Relaxed structures: RuIrCo

Films of RuIrCo with (100) faces were cut to different thicknesses. Each has the bulk's composition, and bare surfaces. Indices refer to the conventional cell of the ordered crystal (Imm2). The in-plane lattice was held at the bulk's, and all atoms relaxed.

The (100) surface of RuIrCo (Imm2), 4.0 Å film, spin-polarized, relaxed in PBE (VASP):
9
Lattice="3.6947 0 0 0 7.8939 0 0 0 15.6775" pbc="T T F"
Co 1.847 1.297 6.649
Ru 1.847 3.99 6.626
Ir 1.847 6.557 6.594
Ru 0 0.047 7.839
Ir 0 2.583 7.839
Co 0 5.256 7.839
Co 1.847 1.297 9.029
Ru 1.847 3.99 9.051
Ir 1.847 6.557 9.083

The (100) surface of RuIrCo (Imm2), 5.4 Å film, spin-polarized, relaxed in PBE (VASP):
12
Lattice="3.6947 0 0 0 7.8939 0 0 0 17.0162" pbc="T T F"
Co 1.847 1.268 6.643
Ru 1.847 4.02 6.656
Ir 1.847 6.545 6.672
Ir 0 2.615 7.666
Ru 0 0.03 7.763
Co 0 5.257 7.826
Co 1.847 1.31 9.19
Ru 1.847 3.977 9.253
Ir 1.847 6.562 9.35
Ir 0 2.598 10.344
Ru 0 0.073 10.36
Co 0 5.215 10.373

The (100) surface of RuIrCo (Imm2), 6.7 Å film, spin-polarized, relaxed in PBE (VASP):
15
Lattice="3.6947 0 0 0 7.8939 0 0 0 18.3549" pbc="T T F"
Ru 1.847 3.985 6.62
Ir 1.847 6.558 6.623
Co 1.847 1.295 6.656
Ru 0 0.039 7.795
Ir 0 2.611 7.753
Co 0 5.245 7.825
Co 1.847 1.325 9.177
Ru 1.847 3.947 9.177
Ir 1.847 6.572 9.177
Co 0 5.245 10.53
Ru 0 0.039 10.56
Ir 0 2.611 10.602
Co 1.847 1.295 11.699
Ru 1.847 3.985 11.735
Ir 1.847 6.558 11.732
